Computed properties of Sr4BiSbO (Cmcm)

This crystal was modelled from Ca4Bi2O (I4mm) by replacing Ca by Sr, then replacing 50% of the Bi by Sb in an ordered pattern.

Method
We optimised the atoms and lattice with plane-wave r2SCAN in VASP, keeping the symmetry. We then ran the hybrid HSE06 (VASP) on the result. For comparison we relaxed it with PBEsol (VASP) and the machine-learned potential MACE-MPA-0.

Computing times, on virtual CPUs of a shared Intel Xeon server
Method | k-points | One run
r2SCAN (VASP) | 4×4×4 | not given
r2SCAN (GPAW) | 4×4×4 | 17 min on 8 CPUs
PBEsol (VASP) | 4×4×4 | not given
r2SCAN+D4 (VASP) | 4×4×4 | not given
MS-PBEl (VASP) | 4×4×4 | not given
M06-SX (VASP) | 2×2×2 | not given
HSE06 (VASP) | 2×2×2 | not given
MACE-MPA-0 | n/a | under 1 s on 1 CPU
One run is the wall time to compute the 14-atom cell from scratch, at fixed geometry with those k-points, plus any analysis of its bands, orbitals and charges, which differs between methods.

Spin-orbit coupling is left out of the properties listed below, though the crystal holds Bi and Sb.

Structure
data_Sr4BiSbO
_symmetry_space_group_name_H-M 'Cmcm'
_symmetry_Int_Tables_number 63
_cell_length_a 7.08
_cell_length_b 17.468
_cell_length_c 7.082
_cell_angle_alpha 90
_cell_angle_beta 90
_cell_angle_gamma 90
loop_
_atom_site_label
_atom_site_fract_x
_atom_site_fract_y
_atom_site_fract_z
O1 0 0.7445 0.25
Sr1 0 0.5855 0.25
Sr2 0 0.0784 0.75
Sr3 0.25 0.25 0
Bi1 0 0.3898 0.25
Sb1 0 0.1132 0.25

Stability
At 0 K, MACE-MPA-0 finds a vibration that is very soft or unstable.

Properties
Property | r2SCAN | HSE06 | PBEsol | MACE-MPA-0
Band gap (eV) | 1.28 | 1.49 | 0.81 | n/a
Formation energy (eV/atom) | −1.777 | n/a | −1.580 | −1.567
Volume per atom (Å³) | 31.28 | n/a | 30.33 | 31.52
Bulk modulus (GPa) | n/a | n/a | n/a | 40
Harmonic-mean electron mass (m_e) | 0.236 | n/a | 0.191 | n/a
Harmonic-mean hole mass (m_e) | 0.28 | n/a | 0.22 | n/a

In r2SCAN the gap is indirect; the valence edge is mainly Bi p and Sb p; the conduction edge is mainly Sr d.